Relaxed structures: Hf2ZrTiO8

In Hf2ZrTiO8, one O atom in 16 (site 2 of 6) was replaced by N or F. All runs used one cell of 24 atoms, in which the atoms and the lattice relaxed.

N substituting for O (site 2 of 6) in Hf2ZrTiO8 (Pmm2), 1 in 16, spin-polarized, relaxed in PBE (VASP):
24
Lattice="-3.9703 6.4182 -0.0094 -3.9703 -6.4182 0.0094 3.9703 -0.0142 9.5081" pbc="T T T"
O -2.001 -3.187 0.921
O -1.969 3.231 0.912
Ti -3.97 -3.296 1.293
Ti -3.97 3.214 1.331
O -3.97 -4.832 2.294
N -3.97 -1.677 2.259
O -3.97 1.702 2.316
O -3.97 4.74 2.296
Hf -3.97 0.047 3.373
Hf 0 -0.029 3.357
O -5.948 -0.042 3.903
O -1.992 -0.042 3.903
O 0 -0.013 5.473
O -3.97 0.053 5.497
Hf -1.983 0.002 6.053
Hf 1.983 0.002 6.053
O -1.941 1.612 7.132
O 1.941 1.612 7.132
O -1.993 -1.578 7.181
O 1.993 -1.578 7.181
Zr -1.987 -3.205 8.28
Zr -1.983 3.213 8.27
O 0 -3.303 8.814
O 0 3.185 8.874

F substituting for O (site 2 of 6) in Hf2ZrTiO8 (Pmm2), 1 in 16, spin-polarized, relaxed in PBE (VASP):
24
Lattice="-3.9804 6.445 0.0858 -3.9804 -6.445 -0.0858 3.9804 0.1326 9.5007" pbc="T T T"
O -1.967 -3.163 0.837
O -2.013 3.282 0.923
Ti -3.98 -3.351 1.212
Ti -3.98 3.258 1.346
F -3.98 -1.573 2.272
O 0 1.574 2.304
O -3.98 1.717 2.396
O -3.98 4.775 2.374
Hf 0 -0.056 3.361
Hf -3.98 0.106 3.415
O -5.954 -0.114 3.914
O -2.007 -0.114 3.914
O 0 0.163 5.468
O -3.98 0.325 5.473
Hf -1.978 0.145 6.056
Hf 1.978 0.144 6.056
O -2.005 -1.451 7.139
O 2.005 -1.451 7.139
O -1.928 1.728 7.173
O 1.928 1.728 7.173
Zr -2.002 -3.105 8.225
Zr -1.978 3.34 8.311
O 0 -3.217 8.75
O 0 3.342 8.864
